Relaxed structures: Ti5Nb

In Ti5Nb, one Ti atom in 30 (14-fold site) was replaced by Sc, Zr or Hf. All runs used one cell of 36 atoms, in which the atoms and the lattice relaxed.

Sc substituting for Ti (14-fold site) in Ti5Nb (P6/mmm), 1 in 30, relaxed in r2SCAN:
{"group": "P6/mmm", "cell": {"a": 8.005, "c": 11.306}, "sites": [["Nb", "2e", 0, 0, 0.2454], ["Nb", "4h", "1/3", "2/3", 0.2492], ["Sc", "1b", 0, 0, 0.5], ["Ti", "1a", 0, 0, 0], ["Ti", "2c", "1/3", "2/3", 0], ["Ti", "2d", "1/3", "2/3", 0.5], ["Ti", "12n", 0, 0.3336, 0.1255], ["Ti", "12n", 0, 0.3368, 0.3713]]}

Sc substituting for Ti (14-fold site) in Ti5Nb (P6/mmm), 1 in 30, relaxed in PBE:
{"group": "P6/mmm", "cell": {"a": 8.026, "c": 11.319}, "sites": [["Nb", "2e", 0, 0, 0.2449], ["Nb", "4h", "1/3", "2/3", 0.2493], ["Sc", "1b", 0, 0, 0.5], ["Ti", "1a", 0, 0, 0], ["Ti", "2c", "1/3", "2/3", 0], ["Ti", "2d", "1/3", "2/3", 0.5], ["Ti", "12n", 0, 0.3336, 0.1255], ["Ti", "12n", 0, 0.3367, 0.3713]]}

Zr substituting for Ti (14-fold site) in Ti5Nb (P6/mmm), 1 in 30, relaxed in r2SCAN:
{"group": "P6/mmm", "cell": {"a": 8.017, "c": 11.291}, "sites": [["Nb", "2e", 0, 0, 0.2449], ["Nb", "4h", "1/3", "2/3", 0.2494], ["Ti", "1a", 0, 0, 0], ["Ti", "2c", "1/3", "2/3", 0], ["Ti", "2d", "1/3", "2/3", 0.5], ["Ti", "12n", 0, 0.3337, 0.1255], ["Ti", "12n", 0, 0.3367, 0.371], ["Zr", "1b", 0, 0, 0.5]]}

Zr substituting for Ti (14-fold site) in Ti5Nb (P6/mmm), 1 in 30, relaxed in PBE:
{"group": "P6/mmm", "cell": {"a": 8.039, "c": 11.302}, "sites": [["Nb", "2e", 0, 0, 0.2445], ["Nb", "4h", "1/3", "2/3", 0.2495], ["Ti", "1a", 0, 0, 0], ["Ti", "2c", "1/3", "2/3", 0], ["Ti", "2d", "1/3", "2/3", 0.5], ["Ti", "12n", 0, 0.3337, 0.1255], ["Ti", "12n", 0, 0.3366, 0.3712], ["Zr", "1b", 0, 0, 0.5]]}

Hf substituting for Ti (14-fold site) in Ti5Nb (P6/mmm), 1 in 30, relaxed in r2SCAN:
{"group": "P6/mmm", "cell": {"a": 8.013, "c": 11.283}, "sites": [["Hf", "1b", 0, 0, 0.5], ["Nb", "2e", 0, 0, 0.2455], ["Nb", "4h", "1/3", "2/3", 0.2496], ["Ti", "1a", 0, 0, 0], ["Ti", "2c", "1/3", "2/3", 0], ["Ti", "2d", "1/3", "2/3", 0.5], ["Ti", "12n", 0, 0.3337, 0.1257], ["Ti", "12n", 0, 0.3358, 0.3716]]}

Hf substituting for Ti (14-fold site) in Ti5Nb (P6/mmm), 1 in 30, relaxed in PBE:
{"group": "P6/mmm", "cell": {"a": 8.035, "c": 11.297}, "sites": [["Hf", "1b", 0, 0, 0.5], ["Nb", "2e", 0, 0, 0.245], ["Nb", "4h", "1/3", "2/3", 0.2497], ["Ti", "1a", 0, 0, 0], ["Ti", "2c", "1/3", "2/3", 0], ["Ti", "2d", "1/3", "2/3", 0.5], ["Ti", "12n", 0, 0.3337, 0.1257], ["Ti", "12n", 0, 0.3358, 0.3717]]}
